Computed properties of K2InGaS4 (Pc)

This crystal was derived from AgInS2 (Pna21) by replacing Ag by K, then replacing 50% of the In by Ga in an ordered pattern.

Method
We optimised the atoms and lattice with plane-wave r2SCAN in VASP, keeping the symmetry. We then ran the hybrid HSE06 (VASP) on the result. For comparison we relaxed it with PBEsol (GPAW).

Computing times, on virtual CPUs of a shared AMD EPYC server
Method | k-points | One run
r2SCAN (VASP) | 4×2×4 | not given
r2SCAN (GPAW) | 4×2×4 | 19 min on 8 CPUs
PBEsol (GPAW) | 4×2×4 | 3.2 min on 4 CPUs
HSEsol (VASP) | 2×1×2 | not given
HSE06 (VASP) | 2×1×2 | not given
One run is the wall time to compute the 16-atom cell from scratch, at fixed geometry with those k-points, plus any analysis of its bands, orbitals and charges, which differs between methods.

The formation energy's elemental references include the S8 molecule.

Structure
data_K2InGaS4
_symmetry_space_group_name_H-M 'Pc'
_symmetry_Int_Tables_number 7
_cell_length_a 6.466
_cell_length_b 6.479
_cell_length_c 12.23
_cell_angle_alpha 90
_cell_angle_beta 121.91
_cell_angle_gamma 90
loop_
_atom_site_label
_atom_site_fract_x
_atom_site_fract_y
_atom_site_fract_z
S1 0.7682 0.7364 0.4099
S2 0.4561 0.229 0.0748
S3 0.2689 0.3555 0.337
S4 0.1107 0.1664 0.678
K1 0.8271 0.2461 0.3759
K2 0.581 0.7408 0.1242
Ga1 0.3845 0.6965 0.3748
In1 0.1295 0.2034 0.1253

Properties
Property | r2SCAN | HSE06 | PBEsol
Band gap (eV) | 2.86 | 3.44 | 2.32
Formation energy (eV/atom) | −1.154 | n/a | −0.975
Volume per atom (Å³) | 27.18 | n/a | 26.64
Harmonic-mean electron mass (m_e) | 0.376 | n/a | 0.336
Harmonic-mean hole mass (m_e) | 1.13 | n/a | 1.03

In r2SCAN the gap is direct; the valence edge is mainly S p; the conduction edge is mainly S p, S s and In s.

Stability
At 0 K, the machine-learned potential MACE-MPA-0 finds no imaginary vibration in a supercell of 64 atoms.